Relaxed structures: InGa3P2As2

One point defect at a time was put into InGa3P2As2: Ga-on-In antisite; H interstitial. The perfect cell has 32 atoms. Its lattice was held, and the atoms relaxed.

A neutral Ga-on-In antisite in InGa3P2As2 (P-4m2), 32-atom cell, relaxed in r2SCAN:
{"group": "I-4m2", "cell": {"a": 7.995, "c": 22.796}, "sites": [["As", "8i", 0, 0.2498, 0.6773], ["As", "8i", 0, 0.2612, 0.1819], ["Ga", "2a", 0, 0, 0], ["Ga", "2b", 0, 0, 0.5], ["Ga", "2c", 0, 0.5, 0.25], ["Ga", "4f", 0, 0.5, 0.5021], ["Ga", "16j", 0.2469, 0.2526, 0.1172], ["In", "2d", 0, 0.5, 0.75], ["In", "4e", 0, 0, 0.2502], ["P", "8i", 0, 0.2467, 0.9403], ["P", "8i", 0, 0.2518, 0.4426]]}

A neutral Ga-on-In antisite in InGa3P2As2 (P-4m2), 32-atom cell, relaxed in PBEsol:
{"group": "I-4m2", "cell": {"a": 7.978, "c": 22.709}, "sites": [["As", "8i", 0, 0.2497, 0.1773], ["As", "8i", 0, 0.2612, 0.6819], ["Ga", "2a", 0, 0, 0], ["Ga", "2b", 0, 0, 0.5], ["Ga", "2d", 0, 0.5, 0.75], ["Ga", "4f", 0, 0.5, 0.0022], ["Ga", "16j", 0.2468, 0.2525, 0.6171], ["In", "2c", 0, 0.5, 0.25], ["In", "4e", 0, 0, 0.2499], ["P", "8i", 0, 0.2467, 0.4403], ["P", "8i", 0, 0.2518, 0.9427]]}

A neutral Ga-on-In antisite in InGa3P2As2 (P-4m2), 32-atom cell, relaxed in r2SCAN+SOC:
{"group": "I-4m2", "cell": {"a": 7.994, "c": 22.788}, "sites": [["As", "8i", 0, 0.2498, 0.1773], ["As", "8i", 0, 0.2612, 0.6819], ["Ga", "2a", 0, 0, 0], ["Ga", "2b", 0, 0, 0.5], ["Ga", "2d", 0, 0.5, 0.75], ["Ga", "4f", 0, 0.5, 0.0021], ["Ga", "16j", 0.2469, 0.2526, 0.6172], ["In", "2c", 0, 0.5, 0.25], ["In", "4e", 0, 0, 0.2498], ["P", "8i", 0, 0.2467, 0.4403], ["P", "8i", 0, 0.2518, 0.9426]]}

A neutral H interstitial in InGa3P2As2 (P-4m2), 32-atom cell, relaxed in r2SCAN:
33
Lattice="0 7.9953 0 -7.9953 0 0 -3.9976 3.9976 11.398" pbc="T T T"
Ga -1.97 1.935 0.049
Ga -1.97 6.06 0.049
P -7.982 1.968 1.347
P -4.02 1.996 1.277
P -7.982 6.028 1.347
P -4.02 5.999 1.277
Ga -8.017 3.998 2.607
Ga -4.05 3.998 2.584
Ga -4.006 7.995 2.608
Ga -7.977 7.995 2.677
As -6.027 3.998 4.021
As -2.052 3.998 3.957
As -5.977 7.995 4.048
As -2.017 7.995 4.025
In -2.073 2.032 5.628
In -2.073 5.963 5.628
In -6.032 2 5.671
In -6.032 5.995 5.671
As -8.07 5.951 7.274
As -4.041 5.987 7.325
As -8.07 10.039 7.274
As -4.041 10.003 7.325
Ga -8.418 7.995 8.505
Ga -8.047 3.998 8.745
Ga -4.036 3.998 8.731
Ga -3.996 7.995 8.696
H -6.984 7.995 9.536
P -10.039 3.998 10.048
P -6.025 3.998 10.052
P -10.109 7.995 10.09
P -5.681 7.995 10.301
Ga -10.024 5.974 11.376
Ga -10.024 10.017 11.376

A neutral H interstitial in InGa3P2As2 (P-4m2), 32-atom cell, relaxed in PBEsol:
33
Lattice="0 7.9778 0 -7.9778 0 0 -3.9889 3.9889 11.3543" pbc="T T T"
Ga -1.989 1.924 0.049
Ga -1.989 6.054 0.049
P -7.977 1.971 1.331
P -4.011 1.984 1.289
P -7.977 6.007 1.331
P -4.011 5.994 1.289
Ga -7.998 3.989 2.595
Ga -4.039 3.989 2.577
Ga -3.998 7.978 2.615
Ga -7.983 7.978 2.652
As -2.042 3.989 3.948
As -6.01 3.989 4.008
As -5.983 7.978 4.026
As -2.013 7.978 4.029
In -6 1.993 5.647
In -2.064 2.032 5.618
In -2.064 5.946 5.618
In -6 5.985 5.647
As -8.032 5.911 7.249
As -8.032 10.045 7.249
As -4.023 5.978 7.31
As -4.023 9.977 7.31
Ga -8.5 7.978 8.368
Ga -4.025 3.989 8.711
Ga -3.961 7.978 8.688
Ga -8.028 3.989 8.753
H -6.905 7.978 9.367
P -10.021 3.989 10.023
P -6.007 3.989 10.024
P -10.049 7.978 10.081
P -5.719 7.978 10.243
Ga -9.996 5.952 11.35
Ga -9.996 10.004 11.35

A neutral H interstitial in InGa3P2As2 (P-4m2), 32-atom cell, relaxed in r2SCAN+SOC:
33
Lattice="0 7.9938 0 -7.9938 0 0 -3.9969 3.9969 11.394" pbc="T T T"
Ga -1.97 1.935 0.048
Ga -1.97 6.059 0.048
P -7.981 1.967 1.347
P -4.021 1.996 1.277
P -7.981 6.026 1.347
P -4.021 5.998 1.277
Ga -8.016 3.997 2.606
Ga -4.05 3.997 2.583
Ga -4.006 7.994 2.608
Ga -7.974 7.994 2.677
As -6.027 3.997 4.02
As -2.053 3.997 3.957
As -5.976 7.994 4.049
As -2.017 7.994 4.025
In -2.074 2.032 5.625
In -2.074 5.962 5.625
In -6.031 2 5.67
In -6.031 5.993 5.67
As -8.07 5.95 7.271
As -4.041 5.986 7.322
As -8.07 10.038 7.271
As -4.041 10.001 7.322
Ga -8.413 7.994 8.504
Ga -8.047 3.997 8.742
Ga -4.035 3.997 8.728
Ga -3.994 7.994 8.693
H -6.978 7.994 9.526
P -10.039 3.997 10.044
P -6.024 3.997 10.047
P -10.107 7.994 10.086
P -5.676 7.994 10.3
Ga -10.023 5.973 11.372
Ga -10.023 10.015 11.372
